Relaxed structures: LiTiTe2

Films of LiTiTe2 were cut with (10-10) or (11-20) faces. Each has the bulk's composition, and bare surfaces. The in-plane lattice was held at the bulk's, and all atoms relaxed.

LiTiTe2 (P-3m1), spin-polarized, relaxed in r2SCAN:
{"group": "P-3m1", "cell": {"a": 4.001, "c": 6.9}, "sites": [["Li", "1a", 0, 0, 0], ["Te", "2d", "1/3", "2/3", 0.2624], ["Ti", "1b", 0, 0, 0.5]]}

The (10-10) surface of LiTiTe2 (P-3m1), 10.1 Å film, spin-polarized, relaxed in r2SCAN:
12
Lattice="4.0023 0 0 0 6.8966 0 0 0 21.9339" pbc="T T F"
Te 0 2.045 6.309
Li 2.001 0.17 7.412
Ti 2.001 3.274 7.781
Te 0 5.118 8.54
Te 2.001 1.72 9.932
Li 0 0 10.967
Ti 0 3.448 10.967
Te 2.001 5.177 12.002
Te 0 1.778 13.394
Ti 2.001 3.623 14.153
Li 2.001 6.726 14.522
Te 0 4.852 15.625

The (10-10) surface of LiTiTe2 (P-3m1), 10.1 Å film, spin-polarized, relaxed in PBEsol:
12
Lattice="3.8685 0 0 0 6.8793 0 0 0 21.9339" pbc="T T F"
Te 0 2.132 6.456
Li 1.934 0.261 7.479
Ti 1.934 3.343 7.989
Te 0 5.192 8.656
Te 1.934 1.688 9.99
Li 0 0 10.967
Ti 0 3.44 10.967
Te 1.934 5.191 11.944
Te 0 1.688 13.278
Ti 1.934 3.536 13.945
Li 1.934 6.618 14.455
Te 0 4.748 15.478

The (11-20) surface of LiTiTe2 (P-3m1), 9.7 Å film, spin-polarized, relaxed in r2SCAN:
20
Lattice="6.8966 0 0 0 6.9322 0 0 0 20.737" pbc="T T F"
Te 4.857 1.437 6.104
Te 2.04 5.495 6.104
Li 0 3.466 6.587
Ti 3.448 3.466 7.087
Li 0 0 7.592
Ti 3.448 0 8.254
Te 1.64 2.177 8.483
Te 5.257 4.755 8.483
Te 5.015 1.177 10.369
Li 0 3.466 10.369
Ti 3.448 3.466 10.369
Te 1.881 5.755 10.369
Te 1.64 2.177 12.254
Te 5.257 4.755 12.254
Ti 3.448 0 12.483
Li 0 0 13.145
Ti 3.448 3.466 13.65
Li 0 3.466 14.15
Te 4.857 1.437 14.633
Te 2.04 5.495 14.633

The (11-20) surface of LiTiTe2 (P-3m1), 9.7 Å film, spin-polarized, relaxed in PBEsol:
20
Lattice="6.8793 0 0 0 6.7004 0 0 0 20.737" pbc="T T F"
Te 4.831 1.325 6.281
Te 2.048 5.375 6.281
Li 0 3.35 6.65
Ti 3.44 3.35 7.222
Li 0 0 7.734
Ti 3.44 0 8.476
Te 1.606 2.09 8.557
Te 5.273 4.61 8.557
Te 5.096 1.115 10.369
Li 0 3.35 10.369
Ti 3.44 3.35 10.369
Te 1.783 5.585 10.369
Te 1.606 2.09 12.18
Te 5.273 4.61 12.18
Ti 3.44 0 12.261
Li 0 0 13.003
Ti 3.44 3.35 13.515
Li 0 3.35 14.087
Te 4.831 1.325 14.456
Te 2.048 5.375 14.456
